Relaxed structures: FePt

In FePt, every Fe atom was replaced by Cu or Ir. Each began in the structure of FePt, and the atoms and the lattice relaxed within its symmetry.

FePt (P4/nmm), spin-polarized, relaxed in TM (VASP):
{"group": "P4/nmm", "origin": 2, "cell": {"a": 2.703, "c": 7.395}, "sites": [["Fe", "2c", 0.25, 0.25, 0.8855], ["Pt", "2c", 0.25, 0.25, 0.357]]}

CuPt (P4/nmm), relaxed in PBEsol (our DFT code):
{"group": "P4/nmm", "origin": 2, "cell": {"a": 2.733, "c": 7.073}, "sites": [["Cu", "2c", 0.25, 0.25, 0.8908], ["Pt", "2c", 0.25, 0.25, 0.3569]]}

CuPt (P4/nmm), relaxed in TM (VASP):
{"group": "P4/nmm", "origin": 2, "cell": {"a": 2.732, "c": 7.078}, "sites": [["Cu", "2c", 0.25, 0.25, 0.8903], ["Pt", "2c", 0.25, 0.25, 0.357]]}

CuPt (P4/nmm), relaxed in HSE06 (our DFT code):
{"group": "P4/nmm", "origin": 2, "cell": {"a": 2.754, "c": 7.145}, "sites": [["Cu", "2c", 0.25, 0.25, 0.8886], ["Pt", "2c", 0.25, 0.25, 0.358]]}

IrPt (P4/nmm), relaxed in PBEsol (our DFT code):
{"group": "P4/nmm", "origin": 2, "cell": {"a": 2.732, "c": 7.801}, "sites": [["Ir", "2c", 0.25, 0.25, 0.8843], ["Pt", "2c", 0.25, 0.25, 0.3675]]}

IrPt (P4/nmm), relaxed in TM (VASP):
{"group": "P4/nmm", "origin": 2, "cell": {"a": 2.734, "c": 7.804}, "sites": [["Ir", "2c", 0.25, 0.25, 0.884], ["Pt", "2c", 0.25, 0.25, 0.3678]]}

IrPt (P4/nmm), held on the lattice of FePt, relaxed in PBEsol (our DFT code):
{"group": "P4/nmm", "origin": 2, "cell": {"a": 2.689, "c": 7.422}, "sites": [["Ir", "2c", 0.25, 0.25, 0.8819], ["Pt", "2c", 0.25, 0.25, 0.3697]]}

IrPt (P4/nmm), held on the lattice of FePt, relaxed in r2SCAN (VASP) (doubtful: it relaxed to a cell whose proportions differ from the given one's by over 8%):
{"group": "P4/nmm", "origin": 2, "cell": {"a": 2.85, "c": 6.845}, "sites": [["Ir", "2c", 0.25, 0.25, 0.8788], ["Pt", "2c", 0.25, 0.25, 0.3729]]}

IrPt (P4/nmm), held on the lattice of FePt, relaxed in TM (VASP):
{"group": "P4/nmm", "origin": 2, "cell": {"a": 2.703, "c": 7.395}, "sites": [["Ir", "2c", 0.25, 0.25, 0.8815], ["Pt", "2c", 0.25, 0.25, 0.3701]]}

IrPt (P4/nmm), held on the lattice of FePt, relaxed in HSE06 (our DFT code) (doubtful: it relaxed to a cell whose proportions differ from the given one's by over 8%):
{"group": "P4/nmm", "origin": 2, "cell": {"a": 2.846, "c": 6.956}, "sites": [["Ir", "2c", 0.25, 0.25, 0.88], ["Pt", "2c", 0.25, 0.25, 0.3721]]}
